Relaxed structures: KMgBiCl6

In KMgBiCl6 at 3 GPa, every Cl atom was replaced by F, Br or I. Each began in the structure of KMgBiCl6, and the atoms and the lattice relaxed at 3 GPa within its symmetry.

KMgBiCl6 (P312), at 3 GPa, relaxed in PBEsol+D3(BJ) (VASP):
{"group": "P312", "cell": {"a": 6.637, "c": 5.891}, "sites": [["Bi", "1f", "2/3", "1/3", 0.5], ["Cl", "6l", 0.3076, 0.0259, 0.2518], ["K", "1c", "1/3", "2/3", 0], ["Mg", "1b", 0, 0, 0.5]]}

KMgBiCl6 (P312), at 3 GPa, relaxed in rSCAN (VASP):
{"group": "P312", "cell": {"a": 6.699, "c": 6.088}, "sites": [["Bi", "1f", "2/3", "1/3", 0.5], ["Cl", "6l", 0.3082, 0.025, 0.2594], ["K", "1c", "1/3", "2/3", 0], ["Mg", "1b", 0, 0, 0.5]]}

KMgBiF6 (P312), at 3 GPa, relaxed in HSE06 (VASP):
{"group": "P312", "cell": {"a": 5.753, "c": 5.085}, "sites": [["Bi", "1f", "2/3", "1/3", 0.5], ["F", "6l", 0.2995, 0.0227, 0.2847], ["K", "1c", "1/3", "2/3", 0], ["Mg", "1b", 0, 0, 0.5]]}

KMgBiF6 (P312), at 3 GPa, relaxed in PBEsol (Quantum ESPRESSO):
{"group": "P312", "cell": {"a": 5.737, "c": 4.994}, "sites": [["Bi", "1f", "2/3", "1/3", 0.5], ["F", "6l", 0.2994, 0.0218, 0.2793], ["K", "1c", "1/3", "2/3", 0], ["Mg", "1b", 0, 0, 0.5]]}

KMgBiF6 (P312), at 3 GPa, relaxed in r2SCAN (VASP):
{"group": "P312", "cell": {"a": 5.757, "c": 4.916}, "sites": [["Bi", "1f", "2/3", "1/3", 0.5], ["F", "6l", 0.2975, 0.0223, 0.278], ["K", "1c", "1/3", "2/3", 0], ["Mg", "1b", 0, 0, 0.5]]}

KMgBiF6 (P312), at 3 GPa, relaxed in rSCAN (VASP):
{"group": "P312", "cell": {"a": 5.738, "c": 4.914}, "sites": [["Bi", "1f", "2/3", "1/3", 0.5], ["F", "6l", 0.2978, 0.0224, 0.2783], ["K", "1c", "1/3", "2/3", 0], ["Mg", "1b", 0, 0, 0.5]]}

KMgBiBr6 (P312), at 3 GPa, relaxed in HSE06 (VASP):
{"group": "P312", "cell": {"a": 7.044, "c": 6.503}, "sites": [["Bi", "1f", "2/3", "1/3", 0.5], ["Br", "6l", 0.3119, 0.0261, 0.2581], ["K", "1c", "1/3", "2/3", 0], ["Mg", "1b", 0, 0, 0.5]]}

KMgBiBr6 (P312), at 3 GPa, relaxed in PBEsol (Quantum ESPRESSO):
{"group": "P312", "cell": {"a": 6.994, "c": 6.36}, "sites": [["Bi", "1f", "2/3", "1/3", 0.5], ["Br", "6l", 0.311, 0.0262, 0.2514], ["K", "1c", "1/3", "2/3", 0], ["Mg", "1b", 0, 0, 0.5]]}

KMgBiBr6 (P312), at 3 GPa, relaxed in r2SCAN (VASP):
{"group": "P312", "cell": {"a": 7.037, "c": 6.453}, "sites": [["Bi", "1f", "2/3", "1/3", 0.5], ["Br", "6l", 0.3112, 0.0241, 0.2558], ["K", "1c", "1/3", "2/3", 0], ["Mg", "1b", 0, 0, 0.5]]}

KMgBiBr6 (P312), at 3 GPa, relaxed in rSCAN (VASP):
{"group": "P312", "cell": {"a": 7.028, "c": 6.444}, "sites": [["Bi", "1f", "2/3", "1/3", 0.5], ["Br", "6l", 0.3112, 0.0244, 0.2556], ["K", "1c", "1/3", "2/3", 0], ["Mg", "1b", 0, 0, 0.5]]}

KMgBiI6 (P312), at 3 GPa, relaxed in HSE06 (VASP):
{"group": "P312", "cell": {"a": 7.523, "c": 6.979}, "sites": [["Bi", "1f", "2/3", "1/3", 0.5], ["I", "6l", 0.3156, 0.0243, 0.255], ["K", "1c", "1/3", "2/3", 0], ["Mg", "1b", 0, 0, 0.5]]}

KMgBiI6 (P312), at 3 GPa, relaxed in PBEsol (Quantum ESPRESSO):
{"group": "P312", "cell": {"a": 7.46, "c": 6.826}, "sites": [["Bi", "1f", "2/3", "1/3", 0.5], ["I", "6l", 0.3146, 0.0238, 0.2487], ["K", "1c", "1/3", "2/3", 0], ["Mg", "1b", 0, 0, 0.5]]}

KMgBiI6 (P312), at 3 GPa, relaxed in r2SCAN (VASP):
{"group": "P312", "cell": {"a": 7.527, "c": 6.966}, "sites": [["Bi", "1f", "2/3", "1/3", 0.5], ["I", "6l", 0.3153, 0.0217, 0.2538], ["K", "1c", "1/3", "2/3", 0], ["Mg", "1b", 0, 0, 0.5]]}

KMgBiI6 (P312), at 3 GPa, relaxed in PBEsol+D3(BJ) (VASP):
{"group": "P312", "cell": {"a": 7.379, "c": 6.673}, "sites": [["Bi", "1f", "2/3", "1/3", 0.5], ["I", "6l", 0.3138, 0.0216, 0.2452], ["K", "1c", "1/3", "2/3", 0], ["Mg", "1b", 0, 0, 0.5]]}

KMgBiI6 (P312), at 3 GPa, relaxed in rSCAN (VASP):
{"group": "P312", "cell": {"a": 7.525, "c": 6.96}, "sites": [["Bi", "1f", "2/3", "1/3", 0.5], ["I", "6l", 0.3153, 0.0218, 0.2536], ["K", "1c", "1/3", "2/3", 0], ["Mg", "1b", 0, 0, 0.5]]}
